Relaxed structures: CdSbSe2I

In CdSbSe2I, every Cd atom was replaced by Zn, Hg or Pb. Each began in the structure of CdSbSe2I, and the atoms and the lattice relaxed within its symmetry.

CdSbSe2I (C2/m), relaxed in PBEsol (VASP):
{"group": "C2/m", "cell": {"a": 13.472, "b": 4.119, "c": 10.055, "beta": 91.31}, "sites": [["Cd", "2a", 0, 0, 0], ["Cd", "2c", 0, 0, 0.5], ["I", "4i", 0.1398, 0.5, 0.4187], ["Sb", "4i", 0.2168, 0.5, 0.8166], ["Se", "4i", 0.0839, 0, 0.7602], ["Se", "4i", 0.1454, 0.5, 0.0586]]}

ZnSbSe2I (C2/m), unstable to distortion according to a learned potential, relaxed in PBEsol (VASP):
{"group": "C2/m", "cell": {"a": 13.046, "b": 4.015, "c": 9.703, "beta": 91.44}, "sites": [["I", "4i", 0.1362, 0.5, 0.4325], ["Sb", "4i", 0.2128, 0.5, 0.8109], ["Se", "4i", 0.0712, 0, 0.7609], ["Se", "4i", 0.1388, 0.5, 0.0605], ["Zn", "2a", 0, 0, 0], ["Zn", "2c", 0, 0, 0.5]]}

ZnSbSe2I (C2/m), unstable to distortion according to a learned potential, relaxed in r2SCAN (VASP):
{"group": "C2/m", "cell": {"a": 13.326, "b": 4.018, "c": 10.125, "beta": 91.14}, "sites": [["I", "4i", 0.1326, 0.5, 0.4337], ["Sb", "4i", 0.2054, 0.5, 0.8189], ["Se", "4i", 0.0702, 0, 0.7656], ["Se", "4i", 0.137, 0.5, 0.0575], ["Zn", "2a", 0, 0, 0], ["Zn", "2c", 0, 0, 0.5]]}

HgSbSe2I (C2/m), unstable to distortion according to a learned potential, relaxed in PBEsol (VASP):
{"group": "C2/m", "cell": {"a": 14.246, "b": 4.168, "c": 9.696, "beta": 90.21}, "sites": [["Hg", "2a", 0, 0, 0], ["Hg", "2c", 0, 0, 0.5], ["I", "4i", 0.1404, 0.5, 0.435], ["Sb", "4i", 0.2198, 0.5, 0.8211], ["Se", "4i", 0.0852, 0, 0.7714], ["Se", "4i", 0.1568, 0.5, 0.0753]]}

HgSbSe2I (C2/m), unstable to distortion according to a learned potential, relaxed in r2SCAN (VASP):
{"group": "C2/m", "cell": {"a": 14.795, "b": 4.19, "c": 10.072, "beta": 90.64}, "sites": [["Hg", "2a", 0, 0, 0], ["Hg", "2c", 0, 0, 0.5], ["I", "4i", 0.1343, 0.5, 0.4407], ["Sb", "4i", 0.2129, 0.5, 0.8323], ["Se", "4i", 0.0826, 0, 0.7829], ["Se", "4i", 0.1615, 0.5, 0.0779]]}

PbSbSe2I (C2/m), relaxed in PBEsol (VASP):
{"group": "C2/m", "cell": {"a": 14.182, "b": 4.149, "c": 10.701, "beta": 91.53}, "sites": [["I", "4i", 0.1455, 0.5, 0.3925], ["Pb", "2a", 0, 0, 0], ["Pb", "2c", 0, 0, 0.5], ["Sb", "4i", 0.2198, 0.5, 0.8233], ["Se", "4i", 0.099, 0, 0.7556], ["Se", "4i", 0.1532, 0.5, 0.0544]]}

PbSbSe2I (C2/m), relaxed in r2SCAN (VASP):
{"group": "C2/m", "cell": {"a": 14.497, "b": 4.213, "c": 10.936, "beta": 92.72}, "sites": [["I", "4i", 0.1406, 0.5, 0.3946], ["Pb", "2a", 0, 0, 0], ["Pb", "2c", 0, 0, 0.5], ["Sb", "4i", 0.2136, 0.5, 0.8278], ["Se", "4i", 0.0976, 0, 0.7592], ["Se", "4i", 0.1528, 0.5, 0.0515]]}

ZnSbSe2I (C2/m), held on the lattice of CdSbSe2I, relaxed in HSE06 (VASP):
{"group": "C2/m", "cell": {"a": 13.77, "b": 4.117, "c": 10.485, "beta": 91.41}, "sites": [["I", "4i", 0.1279, 0.5, 0.4437], ["Sb", "4i", 0.2004, 0.5, 0.8331], ["Se", "4i", 0.0716, 0, 0.782], ["Se", "4i", 0.1412, 0.5, 0.0626], ["Zn", "2a", 0, 0, 0], ["Zn", "2c", 0, 0, 0.5]]}

ZnSbSe2I (C2/m), held on the lattice of CdSbSe2I, relaxed in PBEsol (VASP):
{"group": "C2/m", "cell": {"a": 13.472, "b": 4.119, "c": 10.055, "beta": 91.31}, "sites": [["I", "4i", 0.1314, 0.5, 0.4404], ["Sb", "4i", 0.2079, 0.5, 0.8234], ["Se", "4i", 0.0714, 0, 0.7732], ["Se", "4i", 0.1414, 0.5, 0.065], ["Zn", "2a", 0, 0, 0], ["Zn", "2c", 0, 0, 0.5]]}

ZnSbSe2I (C2/m), held on the lattice of CdSbSe2I, relaxed in r2SCAN (VASP):
{"group": "C2/m", "cell": {"a": 13.745, "b": 4.14, "c": 10.431, "beta": 91.63}, "sites": [["I", "4i", 0.1286, 0.5, 0.4437], ["Sb", "4i", 0.201, 0.5, 0.8312], ["Se", "4i", 0.0697, 0, 0.7805], ["Se", "4i", 0.1408, 0.5, 0.0633], ["Zn", "2a", 0, 0, 0], ["Zn", "2c", 0, 0, 0.5]]}
